Relaxed structures: TaAu5

A uniaxial stress strained TaAu5 along [100]. Positive strain is tensile. Indices refer to the conventional cell of the ordered crystal (P4/mmm). On the cubic axes of the simpler crystal in which Ta and Au aren't told apart, [100] is of the type <110>. The atoms and the rest of the lattice relaxed, so that the only stress is the imposed one.

TaAu5 (P4/mmm), relaxed in PBEsol (GPAW):
{"group": "P4/mmm", "cell": {"a": 2.929, "c": 12.051}, "sites": [["Au", "1d", 0.5, 0.5, 0.5], ["Au", "2g", 0, 0, 0.3328], ["Au", "2h", 0.5, 0.5, 0.1613], ["Ta", "1a", 0, 0, 0]]}

TaAu5 (P4/mmm), relaxed in optB88-vdW (VASP):
{"group": "P4/mmm", "cell": {"a": 2.973, "c": 12.151}, "sites": [["Au", "1d", 0.5, 0.5, 0.5], ["Au", "2g", 0, 0, 0.3323], ["Au", "2h", 0.5, 0.5, 0.1602], ["Ta", "1a", 0, 0, 0]]}

TaAu5 (P4/mmm), relaxed in OFR2 (VASP):
{"group": "P4/mmm", "cell": {"a": 2.929, "c": 11.996}, "sites": [["Au", "1d", 0.5, 0.5, 0.5], ["Au", "2g", 0, 0, 0.333], ["Au", "2h", 0.5, 0.5, 0.1616], ["Ta", "1a", 0, 0, 0]]}

TaAu5 (P4/mmm), relaxed in LDA (SIESTA):
{"group": "P4/mmm", "cell": {"a": 2.877, "c": 12.027}, "sites": [["Au", "1d", 0.5, 0.5, 0.5], ["Au", "2g", 0, 0, 0.3326], ["Au", "2h", 0.5, 0.5, 0.1628], ["Ta", "1a", 0, 0, 0]]}

TaAu5 (P4/mmm), -1.5% uniaxial strain along [100], relaxed in r2SCAN (VASP):
{"group": "Pmmm", "cell": {"a": 2.905, "b": 2.947, "c": 12.243}, "sites": [["Au", "1h", 0.5, 0.5, 0.5], ["Au", "2q", 0, 0, 0.3325], ["Au", "2t", 0.5, 0.5, 0.1608], ["Ta", "1a", 0, 0, 0]]}

TaAu5 (P4/mmm), -1.5% uniaxial strain along [100], relaxed in PBEsol (GPAW):
{"group": "Pmmm", "cell": {"a": 2.885, "b": 2.924, "c": 12.221}, "sites": [["Au", "1h", 0.5, 0.5, 0.5], ["Au", "2q", 0, 0, 0.3326], ["Au", "2t", 0.5, 0.5, 0.1611], ["Ta", "1a", 0, 0, 0]]}

TaAu5 (P4/mmm), -1.5% uniaxial strain along [100], relaxed in OFR2 (VASP):
{"group": "Pmmm", "cell": {"a": 2.885, "b": 2.924, "c": 12.167}, "sites": [["Au", "1h", 0.5, 0.5, 0.5], ["Au", "2q", 0, 0, 0.3329], ["Au", "2t", 0.5, 0.5, 0.1614], ["Ta", "1a", 0, 0, 0]]}

TaAu5 (P4/mmm), -1.5% uniaxial strain along [100], relaxed in LDA (SIESTA):
{"group": "Pmmm", "cell": {"a": 2.834, "b": 2.876, "c": 12.169}, "sites": [["Au", "1h", 0.5, 0.5, 0.5], ["Au", "2q", 0, 0, 0.3324], ["Au", "2t", 0.5, 0.5, 0.1626], ["Ta", "1a", 0, 0, 0]]}

TaAu5 (P4/mmm), -0.75% uniaxial strain along [100], relaxed in r2SCAN (VASP):
{"group": "Pmmm", "cell": {"a": 2.927, "b": 2.949, "c": 12.156}, "sites": [["Au", "1h", 0.5, 0.5, 0.5], ["Au", "2q", 0, 0, 0.3326], ["Au", "2t", 0.5, 0.5, 0.161], ["Ta", "1a", 0, 0, 0]]}

TaAu5 (P4/mmm), -0.75% uniaxial strain along [100], relaxed in PBEsol (GPAW):
{"group": "Pmmm", "cell": {"a": 2.907, "b": 2.925, "c": 12.139}, "sites": [["Au", "1h", 0.5, 0.5, 0.5], ["Au", "2q", 0, 0, 0.3327], ["Au", "2t", 0.5, 0.5, 0.1612], ["Ta", "1a", 0, 0, 0]]}

TaAu5 (P4/mmm), -0.75% uniaxial strain along [100], relaxed in OFR2 (VASP):
{"group": "Pmmm", "cell": {"a": 2.907, "b": 2.926, "c": 12.081}, "sites": [["Au", "1h", 0.5, 0.5, 0.5], ["Au", "2q", 0, 0, 0.3329], ["Au", "2t", 0.5, 0.5, 0.1615], ["Ta", "1a", 0, 0, 0]]}

TaAu5 (P4/mmm), -0.75% uniaxial strain along [100], relaxed in LDA (SIESTA):
{"group": "Pmmm", "cell": {"a": 2.855, "b": 2.876, "c": 12.097}, "sites": [["Au", "1h", 0.5, 0.5, 0.5], ["Au", "2q", 0, 0, 0.3325], ["Au", "2t", 0.5, 0.5, 0.1626], ["Ta", "1a", 0, 0, 0]]}

TaAu5 (P4/mmm), +0.75% uniaxial strain along [100], relaxed in r2SCAN (VASP):
{"group": "Pmmm", "cell": {"a": 2.945, "b": 2.971, "c": 12.031}, "sites": [["Au", "1h", 0.5, 0.5, 0.5], ["Au", "2q", 0, 0, 0.3328], ["Au", "2t", 0.5, 0.5, 0.1612], ["Ta", "1a", 0, 0, 0]]}

TaAu5 (P4/mmm), +0.75% uniaxial strain along [100], relaxed in PBEsol (GPAW):
{"group": "Pmmm", "cell": {"a": 2.928, "b": 2.951, "c": 11.983}, "sites": [["Au", "1h", 0.5, 0.5, 0.5], ["Au", "2q", 0, 0, 0.3328], ["Au", "2t", 0.5, 0.5, 0.1615], ["Ta", "1a", 0, 0, 0]]}

TaAu5 (P4/mmm), +0.75% uniaxial strain along [100], relaxed in OFR2 (VASP):
{"group": "Pmmm", "cell": {"a": 2.927, "b": 2.951, "c": 11.933}, "sites": [["Au", "1h", 0.5, 0.5, 0.5], ["Au", "2q", 0, 0, 0.3331], ["Au", "2t", 0.5, 0.5, 0.1618], ["Ta", "1a", 0, 0, 0]]}

TaAu5 (P4/mmm), +0.75% uniaxial strain along [100], relaxed in LDA (SIESTA):
{"group": "Pmmm", "cell": {"a": 2.878, "b": 2.898, "c": 11.948}, "sites": [["Au", "1h", 0.5, 0.5, 0.5], ["Au", "2q", 0, 0, 0.3327], ["Au", "2t", 0.5, 0.5, 0.1628], ["Ta", "1a", 0, 0, 0]]}

TaAu5 (P4/mmm), +1.5% uniaxial strain along [100], relaxed in r2SCAN (VASP):
{"group": "Pmmm", "cell": {"a": 2.941, "b": 2.993, "c": 11.979}, "sites": [["Au", "1h", 0.5, 0.5, 0.5], ["Au", "2q", 0, 0, 0.3329], ["Au", "2t", 0.5, 0.5, 0.1614], ["Ta", "1a", 0, 0, 0]]}

TaAu5 (P4/mmm), +1.5% uniaxial strain along [100], relaxed in PBEsol (GPAW):
{"group": "Pmmm", "cell": {"a": 2.926, "b": 2.973, "c": 11.923}, "sites": [["Au", "1h", 0.5, 0.5, 0.5], ["Au", "2q", 0, 0, 0.3329], ["Au", "2t", 0.5, 0.5, 0.1616], ["Ta", "1a", 0, 0, 0]]}

TaAu5 (P4/mmm), +1.5% uniaxial strain along [100], relaxed in optB88-vdW (VASP):
{"group": "Pmmm", "cell": {"a": 2.965, "b": 3.017, "c": 12.042}, "sites": [["Au", "1h", 0.5, 0.5, 0.5], ["Au", "2q", 0, 0, 0.3325], ["Au", "2t", 0.5, 0.5, 0.1605], ["Ta", "1a", 0, 0, 0]]}

TaAu5 (P4/mmm), +1.5% uniaxial strain along [100], relaxed in OFR2 (VASP):
{"group": "Pmmm", "cell": {"a": 2.923, "b": 2.973, "c": 11.879}, "sites": [["Au", "1h", 0.5, 0.5, 0.5], ["Au", "2q", 0, 0, 0.3332], ["Au", "2t", 0.5, 0.5, 0.162], ["Ta", "1a", 0, 0, 0]]}

TaAu5 (P4/mmm), +1.5% uniaxial strain along [100], relaxed in LDA (SIESTA):
{"group": "Pmmm", "cell": {"a": 2.88, "b": 2.92, "c": 11.869}, "sites": [["Au", "1h", 0.5, 0.5, 0.5], ["Au", "2q", 0, 0, 0.3327], ["Au", "2t", 0.5, 0.5, 0.1628], ["Ta", "1a", 0, 0, 0]]}

TaAu5 (P4/mmm), +1.5% uniaxial strain along [100], other dimensions held, relaxed in r2SCAN (VASP):
{"group": "Pmmm", "cell": {"a": 2.949, "b": 2.993, "c": 12.086}, "sites": [["Au", "1h", 0.5, 0.5, 0.5], ["Au", "2q", 0, 0, 0.3326], ["Au", "2t", 0.5, 0.5, 0.1607], ["Ta", "1a", 0, 0, 0]]}

TaAu5 (P4/mmm), +1.5% uniaxial strain along [100], other dimensions held, relaxed in PBEsol (GPAW):
{"group": "Pmmm", "cell": {"a": 2.929, "b": 2.973, "c": 12.05}, "sites": [["Au", "1h", 0.5, 0.5, 0.5], ["Au", "2q", 0, 0, 0.3327], ["Au", "2t", 0.5, 0.5, 0.161], ["Ta", "1a", 0, 0, 0]]}

TaAu5 (P4/mmm), +1.5% uniaxial strain along [100], other dimensions held, relaxed in OFR2 (VASP):
{"group": "Pmmm", "cell": {"a": 2.929, "b": 2.973, "c": 11.996}, "sites": [["Au", "1h", 0.5, 0.5, 0.5], ["Au", "2q", 0, 0, 0.333], ["Au", "2t", 0.5, 0.5, 0.1613], ["Ta", "1a", 0, 0, 0]]}

TaAu5 (P4/mmm), +1.5% uniaxial strain along [100], other dimensions held, relaxed in LDA (SIESTA):
{"group": "Pmmm", "cell": {"a": 2.877, "b": 2.92, "c": 12.027}, "sites": [["Au", "1h", 0.5, 0.5, 0.5], ["Au", "2q", 0, 0, 0.3326], ["Au", "2t", 0.5, 0.5, 0.1626], ["Ta", "1a", 0, 0, 0]]}
